Relaxed structures: NbAsP

In NbAsP, a fraction x of the Nb atoms was replaced by Ta. Every composition used one cell of 12 atoms with 4 of these sites, and the atoms and the lattice relaxed.

NbAsP (P-1), relaxed in r2SCAN (our DFT code):
{"group": "P-1", "cell": {"a": 3.345, "b": 4.845, "c": 7.058, "alpha": 78.59, "beta": 76.29, "gamma": 69.82}, "sites": [["As", "2i", 0.1416, 0.2454, 0.4714], ["Nb", "2i", 0.1546, 0.8799, 0.8106], ["P", "2i", 0.4052, 0.2894, 0.9009]]}

NbAsP (P-1), relaxed in PBEsol (our DFT code):
{"group": "P-1", "cell": {"a": 3.294, "b": 4.814, "c": 7.006, "alpha": 92.23, "beta": 103.59, "gamma": 110.01}, "sites": [["As", "2i", 0.3858, 0.2441, 0.5285], ["Nb", "2i", 0.0347, 0.8808, 0.1887], ["P", "2i", 0.3032, 0.7068, 0.8988]]}

NbAsP (P-1), relaxed in TM (VASP):
{"group": "P-1", "cell": {"a": 3.291, "b": 4.825, "c": 7.016, "alpha": 78.5, "beta": 76.44, "gamma": 70.06}, "sites": [["As", "2i", 0.1414, 0.244, 0.4727], ["Nb", "2i", 0.1542, 0.8799, 0.8115], ["P", "2i", 0.4049, 0.2924, 0.8975]]}

NbAsP (P-1), relaxed in r2SCAN+D3(BJ)-ATM (our DFT code):
{"group": "P-1", "cell": {"a": 3.329, "b": 4.827, "c": 7.034, "alpha": 78.56, "beta": 76.31, "gamma": 69.86}, "sites": [["As", "2i", 0.1416, 0.2457, 0.4712], ["Nb", "2i", 0.1546, 0.8802, 0.8106], ["P", "2i", 0.405, 0.2904, 0.9004]]}

NbAsP (P-1), relaxed in LC-ωPBE (our DFT code):
{"group": "P-1", "cell": {"a": 3.274, "b": 4.784, "c": 6.902, "alpha": 92.04, "beta": 103.71, "gamma": 110.01}, "sites": [["As", "2i", 0.3878, 0.2492, 0.5277], ["Nb", "2i", 0.035, 0.8796, 0.1909], ["P", "2i", 0.3034, 0.7098, 0.8974]]}

NbAsP (P-1), relaxed in HSE06 (our DFT code):
{"group": "P-1", "cell": {"a": 3.31, "b": 4.817, "c": 7.011, "alpha": 78.56, "beta": 76.35, "gamma": 69.91}, "sites": [["As", "2i", 0.1416, 0.2452, 0.4716], ["Nb", "2i", 0.1543, 0.8807, 0.8107], ["P", "2i", 0.4046, 0.2916, 0.8995]]}

TaNb3As4P4 (P1), relaxed in PBEsol (our DFT code):
12
Lattice="-2.1448 1.6471 -3.9835 0.0004 6.5882 -0.0003 5.5147 -1.6465 -3.9743" pbc="T T T"
Nb 2.585 3.294 -6.732
Ta 2.589 6.589 -6.732
As 1.294 1.643 -5.109
As 1.293 4.943 -5.11
P 4.324 0.001 -4.741
P 4.326 3.296 -4.736
P -0.959 3.295 -3.219
P -0.958 6.586 -3.219
As 2.079 4.942 -2.852
As 2.079 1.65 -2.847
Nb 0.785 0 -1.226
Nb 0.784 3.294 -1.226

TaNb3As4P4 (P1), relaxed in HSE06 (our DFT code):
12
Lattice="-2.1515 1.6563 -3.9835 -0.0002 6.6267 0.0008 5.5218 -1.6573 -3.9695" pbc="T T T"
Nb 2.582 3.312 -6.723
Ta 2.585 6.626 -6.722
As 1.292 1.654 -5.099
As 1.29 4.972 -5.099
P 4.337 0 -4.73
P 4.338 3.312 -4.726
P -0.969 3.315 -3.226
P -0.968 6.624 -3.225
As 2.081 1.656 -2.85
As 2.079 4.968 -2.855
Nb 0.787 0 -1.23
Nb 0.785 3.314 -1.229

TaNbAs2P2 (P-1), relaxed in PBEsol (our DFT code):
{"group": "P-1", "cell": {"a": 4.816, "b": 6.59, "c": 6.983, "alpha": 103.64, "beta": 92.16, "gamma": 110.01}, "sites": [["As", "2i", 0.2445, 0.4423, 0.528], ["As", "2i", 0.245, 0.9435, 0.5276], ["Nb", "2i", 0.1197, 0.7326, 0.811], ["P", "2i", 0.2925, 0.0981, 0.1018], ["P", "2i", 0.2934, 0.5988, 0.1015], ["Ta", "2i", 0.1202, 0.233, 0.8118]]}

TaNbAs2P2 (P-1), relaxed in TM (VASP):
{"group": "P-1", "cell": {"a": 4.825, "b": 6.582, "c": 6.994, "alpha": 103.61, "beta": 92.2, "gamma": 109.94}, "sites": [["As", "2i", 0.2445, 0.4421, 0.527], ["As", "2i", 0.2449, 0.9435, 0.5265], ["Nb", "2i", 0.1205, 0.7328, 0.8112], ["P", "2i", 0.2918, 0.0983, 0.1029], ["P", "2i", 0.2929, 0.599, 0.1027], ["Ta", "2i", 0.1208, 0.2333, 0.8121]]}

TaNbAs2P2 (P-1), relaxed in r2SCAN+D3(BJ)-ATM (our DFT code):
{"group": "P-1", "cell": {"a": 4.827, "b": 6.656, "c": 7.006, "alpha": 103.75, "beta": 91.94, "gamma": 110.14}, "sites": [["As", "2i", 0.246, 0.4428, 0.5284], ["As", "2i", 0.2463, 0.9444, 0.5278], ["Nb", "2i", 0.1203, 0.7325, 0.8103], ["P", "2i", 0.2896, 0.097, 0.1001], ["P", "2i", 0.2909, 0.5978, 0.1], ["Ta", "2i", 0.1207, 0.233, 0.8112]]}

TaNbAs2P2 (P-1), relaxed in LC-ωPBE (our DFT code):
{"group": "P-1", "cell": {"a": 4.787, "b": 6.556, "c": 6.894, "alpha": 103.77, "beta": 91.95, "gamma": 110.02}, "sites": [["As", "2i", 0.2495, 0.4441, 0.5269], ["As", "2i", 0.2502, 0.945, 0.5268], ["Nb", "2i", 0.1208, 0.7322, 0.8089], ["P", "2i", 0.2899, 0.0979, 0.1028], ["P", "2i", 0.29, 0.5982, 0.1025], ["Ta", "2i", 0.1214, 0.2325, 0.8092]]}

TaNbAs2P2 (P-1), relaxed in HSE06 (our DFT code):
{"group": "P-1", "cell": {"a": 4.822, "b": 6.63, "c": 6.992, "alpha": 103.72, "beta": 91.99, "gamma": 110.09}, "sites": [["As", "2i", 0.2456, 0.4429, 0.5274], ["As", "2i", 0.2462, 0.9439, 0.5272], ["Nb", "2i", 0.1203, 0.7326, 0.8104], ["P", "2i", 0.2906, 0.0977, 0.1013], ["P", "2i", 0.2912, 0.5983, 0.101], ["Ta", "2i", 0.1207, 0.233, 0.8111]]}

Ta3NbAs4P4 (P1), relaxed in PBEsol (our DFT code):
12
Lattice="-2.1484 1.6479 -3.9828 0.0002 6.5915 -0.0002 5.4981 -1.6475 -3.9598" pbc="T T T"
Ta 2.573 3.296 -6.718
Ta 2.571 6.592 -6.718
As 1.28 1.648 -5.094
As 1.279 4.942 -5.098
P 4.307 0.003 -4.724
P 4.308 3.296 -4.723
P -0.961 3.294 -3.221
P -0.96 6.591 -3.217
As 2.073 1.646 -2.847
As 2.072 4.948 -2.848
Ta 0.777 0 -1.225
Nb 0.781 3.296 -1.226

Ta3NbAs4P4 (P1), relaxed in HSE06 (our DFT code):
12
Lattice="-2.1551 1.6573 -3.9842 -0.0001 6.6311 0.0008 5.5109 -1.6583 -3.9594" pbc="T T T"
Ta 2.575 3.314 -6.714
Ta 2.573 6.63 -6.713
As 1.281 1.659 -5.087
As 1.28 4.973 -5.091
P 4.325 0.002 -4.719
P 4.326 3.313 -4.718
P -0.971 3.316 -3.228
P -0.971 6.63 -3.224
As 2.077 1.654 -2.852
As 2.075 4.975 -2.853
Ta 0.78 -0.001 -1.23
Nb 0.784 3.316 -1.229

TaAsP (P-1), relaxed in r2SCAN (our DFT code):
{"group": "P-1", "cell": {"a": 3.341, "b": 4.841, "c": 7.002, "alpha": 78.67, "beta": 76.2, "gamma": 69.83}, "sites": [["As", "2i", 0.1403, 0.2465, 0.4724], ["P", "2i", 0.4053, 0.2899, 0.9002], ["Ta", "2i", 0.1547, 0.8793, 0.811]]}

TaAsP (P-1), relaxed in PBEsol (our DFT code):
{"group": "P-1", "cell": {"a": 3.297, "b": 4.816, "c": 6.963, "alpha": 92.09, "beta": 103.69, "gamma": 110.01}, "sites": [["As", "2i", 0.386, 0.2454, 0.5272], ["P", "2i", 0.3029, 0.7071, 0.898], ["Ta", "2i", 0.0341, 0.8795, 0.1885]]}

TaAsP (P-1), relaxed in r2SCAN+D3(BJ)-ATM (our DFT code):
{"group": "P-1", "cell": {"a": 3.327, "b": 4.826, "c": 6.98, "alpha": 78.65, "beta": 76.22, "gamma": 69.86}, "sites": [["As", "2i", 0.1402, 0.2467, 0.4725], ["P", "2i", 0.4053, 0.2905, 0.8996], ["Ta", "2i", 0.1548, 0.8792, 0.8109]]}

TaAsP (P-1), relaxed in LC-ωPBE (our DFT code):
{"group": "P-1", "cell": {"a": 3.282, "b": 4.792, "c": 6.885, "alpha": 91.91, "beta": 103.77, "gamma": 110.02}, "sites": [["As", "2i", 0.3873, 0.2503, 0.5262], ["P", "2i", 0.3035, 0.7101, 0.8973], ["Ta", "2i", 0.0343, 0.8785, 0.1909]]}

TaAsP (P-1), relaxed in HSE06 (our DFT code):
{"group": "P-1", "cell": {"a": 3.317, "b": 4.826, "c": 6.976, "alpha": 78.63, "beta": 76.25, "gamma": 69.91}, "sites": [["As", "2i", 0.1399, 0.2466, 0.4733], ["P", "2i", 0.4053, 0.2908, 0.8986], ["Ta", "2i", 0.155, 0.8789, 0.8109]]}
